Relaxed structures: Fe4Ir

Biaxial strain was applied to Fe4Ir in the (100) plane. Positive strain is tensile. Indices refer to the conventional cell of the ordered crystal (I4/m). On the cubic axes of the simpler crystal in which Fe and Ir aren't told apart, (100) is of the type {210}. The atoms and the rest of the lattice relaxed, so that the only stress is the imposed one.

Fe4Ir (I4/m), spin-polarized, relaxed in PBEsol (VASP):
{"group": "I4/m", "cell": {"a": 6.446, "c": 2.835}, "sites": [["Fe", "8h", 0.1048, 0.6909, 0.5], ["Ir", "2a", 0, 0, 0]]}

Fe4Ir (I4/m), -2.4% biaxial strain in the (100) plane, spin-polarized, relaxed in PBEsol (VASP):
{"group": "C2/m", "cell": {"a": 8.989, "b": 2.767, "c": 6.292, "beta": 132.64}, "sites": [["Fe", "4i", 0.1072, 0.5, 0.4172], ["Fe", "4i", 0.1899, 0, 0.7945], ["Ir", "2a", 0, 0, 0]]}

Fe4Ir (I4/m), -1.2% biaxial strain in the (100) plane, spin-polarized, relaxed in PBEsol (VASP):
{"group": "C2/m", "cell": {"a": 9.058, "b": 2.801, "c": 6.369, "beta": 133.91}, "sites": [["Fe", "4i", 0.1059, 0.5, 0.4156], ["Fe", "4i", 0.1904, 0, 0.7951], ["Ir", "2a", 0, 0, 0]]}

Fe4Ir (I4/m), +1.2% biaxial strain in the (100) plane, spin-polarized, relaxed in PBEsol (VASP):
{"group": "C2/m", "cell": {"a": 9.075, "b": 2.869, "c": 6.374, "beta": 134.04}, "sites": [["Fe", "4i", 0.1051, 0.5, 0.4139], ["Fe", "4i", 0.1916, 0, 0.7956], ["Ir", "2a", 0, 0, 0]]}

Fe4Ir (I4/m), +2.4% biaxial strain in the (100) plane, spin-polarized, relaxed in PBEsol (VASP):
{"group": "C2/m", "cell": {"a": 9.046, "b": 2.903, "c": 6.305, "beta": 133.14}, "sites": [["Fe", "4i", 0.1054, 0.5, 0.414], ["Fe", "4i", 0.1923, 0, 0.7959], ["Ir", "2a", 0, 0, 0]]}

Fe4Ir (I4/m), +2.4% biaxial strain in the (100) plane, other dimensions held, spin-polarized, relaxed in PBEsol (VASP):
{"group": "C2/m", "cell": {"a": 9.227, "b": 2.903, "c": 6.447, "beta": 134.32}, "sites": [["Fe", "4i", 0.1042, 0.5, 0.4121], ["Fe", "4i", 0.1929, 0, 0.7965], ["Ir", "2a", 0, 0, 0]]}
